Relaxed structures: YTlSe2

In YTlSe2, every Y atom was replaced by Sc or La. Each began in the structure of YTlSe2, and the atoms and the lattice relaxed within its symmetry.

YTlSe2 (P63/mmc), relaxed in PBEsol (VASP):
{"group": "P6_3/mmc", "cell": {"a": 4.094, "c": 15.306}, "sites": [["Se", "4f", "1/3", "2/3", 0.604], ["Tl", "2c", "1/3", "2/3", 0.25], ["Y", "2a", 0, 0, 0]]}

YTlSe2 (P63/mmc), relaxed in LDA (GPAW):
{"group": "P6_3/mmc", "cell": {"a": 4.038, "c": 15.085}, "sites": [["Se", "4f", "1/3", "2/3", 0.6052], ["Tl", "2c", "1/3", "2/3", 0.25], ["Y", "2a", 0, 0, 0]]}

YTlSe2 (P63/mmc), relaxed in SCAN (VASP):
{"group": "P6_3/mmc", "cell": {"a": 4.151, "c": 15.515}, "sites": [["Se", "4f", "1/3", "2/3", 0.6022], ["Tl", "2c", "1/3", "2/3", 0.25], ["Y", "2a", 0, 0, 0]]}

ScTlSe2 (P63/mmc), relaxed in PBEsol (VASP):
{"group": "P6_3/mmc", "cell": {"a": 3.888, "c": 15.242}, "sites": [["Sc", "2a", 0, 0, 0], ["Se", "4f", "1/3", "2/3", 0.5991], ["Tl", "2c", "1/3", "2/3", 0.25]]}

LaTlSe2 (P63/mmc), relaxed in PBEsol (VASP):
{"group": "P6_3/mmc", "cell": {"a": 4.339, "c": 15.139}, "sites": [["La", "2a", 0, 0, 0], ["Se", "4f", "1/3", "2/3", 0.6074], ["Tl", "2c", "1/3", "2/3", 0.25]]}

LaTlSe2 (P63/mmc), relaxed in SCAN (VASP):
{"group": "P6_3/mmc", "cell": {"a": 4.396, "c": 15.397}, "sites": [["La", "2a", 0, 0, 0], ["Se", "4f", "1/3", "2/3", 0.6061], ["Tl", "2c", "1/3", "2/3", 0.25]]}

ScTlSe2 (P63/mmc), held on the lattice of YTlSe2, relaxed in r2SCAN (VASP):
{"group": "P6_3/mmc", "cell": {"a": 4.159, "c": 15.559}, "sites": [["Sc", "2a", 0, 0, 0], ["Se", "4f", "1/3", "2/3", 0.5934], ["Tl", "2c", "1/3", "2/3", 0.25]]}

ScTlSe2 (P63/mmc), held on the lattice of YTlSe2, relaxed in PBEsol (VASP):
{"group": "P6_3/mmc", "cell": {"a": 4.094, "c": 15.306}, "sites": [["Sc", "2a", 0, 0, 0], ["Se", "4f", "1/3", "2/3", 0.5951], ["Tl", "2c", "1/3", "2/3", 0.25]]}
